NbV5C2As2 (Amm2)

NbV5C2As2 was modelled from Nb3CAs (Cmcm) by replacing 83.3% of the Nb by Ti in an ordered pattern, then replacing Ti by V.

How was it computed?
The geometry is from r2SCAN (VASP, 520 eV cutoff) under symmetry constraints. Values from PBEsol (VASP) and the machine-learned potential PET-OMat-S follow a separate relaxation.

Computing times, on virtual CPUs of a shared Intel Xeon server
Method | k-points | One run
r2SCAN (VASP) | 10×10×4 | not given
r2SCAN (GPAW) | 10×10×4 | 6.2 min on 8 CPUs
PBEsol (VASP) | 10×10×4 | not given
TM (VASP) | 10×10×4 | not given
PET-OMat-S | n/a | under 1 s on 1 CPU
One run is the wall time to compute the 10-atom cell from scratch, at fixed geometry with those k-points, plus any analysis of its bands, orbitals and charges, which differs between methods.

In a related crystal, the density of states at E_F still moved on a denser k-mesh. The formation energy's elemental references include diamond-cubic C. The density of states is a broadened average over interpolated bands, and can be 20% or more from the value at the Fermi level itself.

Where are the atoms?
Orthorhombic, Amm2 (No. 38), with a = 7.904 Å, b = 3.173 Å, c = 9.914 Å
C 4c (0.260, 0, 0.002)
As 2b (1/2, 0, 0.745), 2a (0, 0, 0.244)
V 2b (1/2, 0, 0.049), 4c (0.307, 0, 0.372), 4c (0.208, 0, 0.632)
Nb 2a (0, 0, 0.951)

What does the calculation predict?
Property | Method and value
Formation energy (eV/atom) | r2SCAN gives −0.600, PBEsol gives −0.580, PET-OMat-S gives −0.509
Volume per atom (Å³) | r2SCAN gives 12.43, PBEsol gives 12.16, PET-OMat-S gives 12.64
Bulk modulus (GPa) | PET-OMat-S gives 181
Density of states at E_F (states/eV per atom) | r2SCAN gives 0.65, PBEsol gives 0.72

It has no band gap in r2SCAN, and the states at the Fermi level are mainly V d.

What is known of its stability?
At 0 K, PET-OMat-S finds a vibration that is very soft or unstable.